Relaxed structures: BaCaAu2Ag2

In BaCaAu2Ag2, every Au atom was replaced by Cu, Zn or Cd. Each began in the structure of BaCaAu2Ag2, and the atoms and the lattice relaxed within its symmetry.

BaCaAu2Ag2 (P-3m1), relaxed in PBEsol (our DFT code):
{"group": "P-3m1", "cell": {"a": 4.746, "c": 7.601}, "sites": [["Ag", "2d", "1/3", "2/3", 0.3017], ["Au", "2d", "1/3", "2/3", 0.7074], ["Ba", "1a", 0, 0, 0], ["Ca", "1b", 0, 0, 0.5]]}

BaCaAu2Ag2 (P-3m1), relaxed in r2SCAN+SOC (our DFT code):
{"group": "P-3m1", "cell": {"a": 4.774, "c": 7.775}, "sites": [["Ag", "2d", "1/3", "2/3", 0.3023], ["Au", "2d", "1/3", "2/3", 0.708], ["Ba", "1a", 0, 0, 0], ["Ca", "1b", 0, 0, 0.5]]}

BaCaAu2Ag2 (P-3m1), relaxed in mBEEF (VASP):
{"group": "P-3m1", "cell": {"a": 4.773, "c": 7.955}, "sites": [["Ag", "2d", "1/3", "2/3", 0.2958], ["Au", "2d", "1/3", "2/3", 0.7123], ["Ba", "1a", 0, 0, 0], ["Ca", "1b", 0, 0, 0.5]]}

BaCaAu2Ag2 (P-3m1), relaxed in HSE06 (our DFT code):
{"group": "P-3m1", "cell": {"a": 4.819, "c": 7.894}, "sites": [["Ag", "2d", "1/3", "2/3", 0.299], ["Au", "2d", "1/3", "2/3", 0.7081], ["Ba", "1a", 0, 0, 0], ["Ca", "1b", 0, 0, 0.5]]}

BaCaAu2Ag2 (P-3m1), relaxed in LDA (SIESTA):
{"group": "P-3m1", "cell": {"a": 4.704, "c": 7.489}, "sites": [["Ag", "2d", "1/3", "2/3", 0.3055], ["Au", "2d", "1/3", "2/3", 0.7074], ["Ba", "1a", 0, 0, 0], ["Ca", "1b", 0, 0, 0.5]]}

BaCaCu2Ag2 (P-3m1), relaxed in PBEsol (our DFT code):
{"group": "P-3m1", "cell": {"a": 4.557, "c": 7.676}, "sites": [["Ag", "2d", "1/3", "2/3", 0.3001], ["Ba", "1a", 0, 0, 0], ["Ca", "1b", 0, 0, 0.5], ["Cu", "2d", "1/3", "2/3", 0.6946]]}

BaCaCu2Ag2 (P-3m1), relaxed in r2SCAN+SOC (our DFT code):
{"group": "P-3m1", "cell": {"a": 4.554, "c": 8.033}, "sites": [["Ag", "2d", "1/3", "2/3", 0.2963], ["Ba", "1a", 0, 0, 0], ["Ca", "1b", 0, 0, 0.5], ["Cu", "2d", "1/3", "2/3", 0.7005]]}

BaCaCu2Ag2 (P-3m1), relaxed in HSE06 (our DFT code):
{"group": "P-3m1", "cell": {"a": 4.649, "c": 8.028}, "sites": [["Ag", "2d", "1/3", "2/3", 0.2944], ["Ba", "1a", 0, 0, 0], ["Ca", "1b", 0, 0, 0.5], ["Cu", "2d", "1/3", "2/3", 0.702]]}

BaCaCu2Ag2 (P-3m1), relaxed in LDA (SIESTA):
{"group": "P-3m1", "cell": {"a": 4.507, "c": 7.498}, "sites": [["Ag", "2d", "1/3", "2/3", 0.3044], ["Ba", "1a", 0, 0, 0], ["Ca", "1b", 0, 0, 0.5], ["Cu", "2d", "1/3", "2/3", 0.691]]}

BaCaZn2Ag2 (P-3m1), relaxed in HSE06 (our DFT code):
{"group": "P-3m1", "cell": {"a": 4.785, "c": 8.011}, "sites": [["Ag", "2d", "1/3", "2/3", 0.303], ["Ba", "1a", 0, 0, 0], ["Ca", "1b", 0, 0, 0.5], ["Zn", "2d", "1/3", "2/3", 0.6971]]}

BaCaZn2Ag2 (P-3m1), relaxed in LDA (SIESTA):
{"group": "P-3m1", "cell": {"a": 4.62, "c": 7.492}, "sites": [["Ag", "2d", "1/3", "2/3", 0.3082], ["Ba", "1a", 0, 0, 0], ["Ca", "1b", 0, 0, 0.5], ["Zn", "2d", "1/3", "2/3", 0.6943]]}

BaCaCd2Ag2 (P-3m1), relaxed in PBEsol (our DFT code):
{"group": "P-3m1", "cell": {"a": 4.891, "c": 7.762}, "sites": [["Ag", "2d", "1/3", "2/3", 0.3045], ["Ba", "1a", 0, 0, 0], ["Ca", "1b", 0, 0, 0.5], ["Cd", "2d", "1/3", "2/3", 0.6984]]}

BaCaCd2Ag2 (P-3m1), relaxed in r2SCAN+SOC (our DFT code):
{"group": "P-3m1", "cell": {"a": 4.932, "c": 7.988}, "sites": [["Ag", "2d", "1/3", "2/3", 0.3063], ["Ba", "1a", 0, 0, 0], ["Ca", "1b", 0, 0, 0.5], ["Cd", "2d", "1/3", "2/3", 0.6974]]}

BaCaCd2Ag2 (P-3m1), relaxed in mBEEF (VASP):
{"group": "P-3m1", "cell": {"a": 4.946, "c": 8.166}, "sites": [["Ag", "2d", "1/3", "2/3", 0.3025], ["Ba", "1a", 0, 0, 0], ["Ca", "1b", 0, 0, 0.5], ["Cd", "2d", "1/3", "2/3", 0.7004]]}

BaCaCd2Ag2 (P-3m1), relaxed in HSE06 (our DFT code):
{"group": "P-3m1", "cell": {"a": 5.001, "c": 8.049}, "sites": [["Ag", "2d", "1/3", "2/3", 0.3041], ["Ba", "1a", 0, 0, 0], ["Ca", "1b", 0, 0, 0.5], ["Cd", "2d", "1/3", "2/3", 0.6987]]}

BaCaCd2Ag2 (P-3m1), relaxed in LDA (SIESTA):
{"group": "P-3m1", "cell": {"a": 4.819, "c": 7.565}, "sites": [["Ag", "2d", "1/3", "2/3", 0.3067], ["Ba", "1a", 0, 0, 0], ["Ca", "1b", 0, 0, 0.5], ["Cd", "2d", "1/3", "2/3", 0.6995]]}

BaCaCd2Ag2 (P-3m1), held on the lattice of BaCaAu2Ag2, relaxed in r2SCAN (our DFT code):
{"group": "P-3m1", "cell": {"a": 4.787, "c": 7.774}, "sites": [["Ag", "2d", "1/3", "2/3", 0.3001], ["Ba", "1a", 0, 0, 0], ["Ca", "1b", 0, 0, 0.5], ["Cd", "2d", "1/3", "2/3", 0.7025]]}

BaCaCd2Ag2 (P-3m1), held on the lattice of BaCaAu2Ag2, relaxed in PBEsol (our DFT code):
{"group": "P-3m1", "cell": {"a": 4.746, "c": 7.601}, "sites": [["Ag", "2d", "1/3", "2/3", 0.2981], ["Ba", "1a", 0, 0, 0], ["Ca", "1b", 0, 0, 0.5], ["Cd", "2d", "1/3", "2/3", 0.7037]]}

BaCaCd2Ag2 (P-3m1), held on the lattice of BaCaAu2Ag2, relaxed in r2SCAN+SOC (our DFT code):
{"group": "P-3m1", "cell": {"a": 4.774, "c": 7.775}, "sites": [["Ag", "2d", "1/3", "2/3", 0.2996], ["Ba", "1a", 0, 0, 0], ["Ca", "1b", 0, 0, 0.5], ["Cd", "2d", "1/3", "2/3", 0.7029]]}

BaCaCd2Ag2 (P-3m1), held on the lattice of BaCaAu2Ag2, relaxed in HSE06 (our DFT code):
{"group": "P-3m1", "cell": {"a": 4.818, "c": 7.895}, "sites": [["Ag", "2d", "1/3", "2/3", 0.2978], ["Ba", "1a", 0, 0, 0], ["Ca", "1b", 0, 0, 0.5], ["Cd", "2d", "1/3", "2/3", 0.7046]]}

BaCaCd2Ag2 (P-3m1), held on the lattice of BaCaAu2Ag2, relaxed in LDA (SIESTA):
{"group": "P-3m1", "cell": {"a": 4.704, "c": 7.493}, "sites": [["Ag", "2d", "1/3", "2/3", 0.3026], ["Ba", "1a", 0, 0, 0], ["Ca", "1b", 0, 0, 0.5], ["Cd", "2d", "1/3", "2/3", 0.7028]]}
